Orthorhombic Ca7Pd2Au2 from first principles

The starting structure is a calculated one from the Alexandria database (agm005571682).

The geometry is from r2SCAN (our DFT code, 500 eV cutoff) under symmetry constraints. Single-point runs followed with the hybrid HSE06 (our DFT code). Values from PBEsol (our DFT code) and the machine-learned potential MACE-MPA-0 follow a separate relaxation.

Computing times, on virtual CPUs of a shared Intel Xeon server
Method | k-points | One run
r2SCAN (our DFT code) | 8×8×8 | 2.4 min on 16 CPUs
r2SCAN (VASP) | 8×8×8 | not given
PBEsol (our DFT code) | 8×8×8 | 2.6 min on 8 CPUs
HSE06 (our DFT code) | 8×8×8 | 7.4 min on 16 CPUs
MACE-MPA-0 | n/a | under 1 s on 1 CPU
One run is the wall time to compute the 11-atom cell from scratch, at fixed geometry with those k-points, plus any analysis of its bands, orbitals and charges, which differs between methods.

HSE06 tends to make a metal's bands too wide and its moments too large, so a GGA is often nearer to measurement. The density of states is a broadened average over interpolated bands, and can be 20% or more from the value at the Fermi level itself.

The crystal is orthorhombic (Imm2). Its primitive cell in POSCAR format:
Ca7Pd2Au2
1.0
4.1588 0 0
-2.0794 7.7123 4.7575
2.0794 -7.7123 4.7575
Ca Pd Au
7 2 2
Direct
0 0.0004 0.0004
0.8844 0.477 0.7082
0.1156 0.7082 0.477
0.6853 0.068 0.6974
0.3147 0.6974 0.068
0.637 0.3964 0.1223
0.363 0.1223 0.3964
0.7624 0.8456 0.3207
0.2376 0.3207 0.8456
0 0.3288 0.3288
0.5 0.7664 0.7664

At 0 K, MACE-MPA-0 finds no imaginary vibration in a supercell of 44 atoms.

Formation energy (eV/atom): r2SCAN gives −0.622, PBEsol gives −0.578, MACE-MPA-0 gives −0.621
Volume per atom (Å³): r2SCAN gives 27.74, PBEsol gives 26.79, MACE-MPA-0 gives 28.33
Bulk modulus (GPa): MACE-MPA-0 gives 34
Density of states within 0.4 eV of E_F (states/eV per atom): r2SCAN gives 0.51, HSE06 gives 0.44, PBEsol gives 0.53

It has no band gap in r2SCAN. It has none in HSE06 either.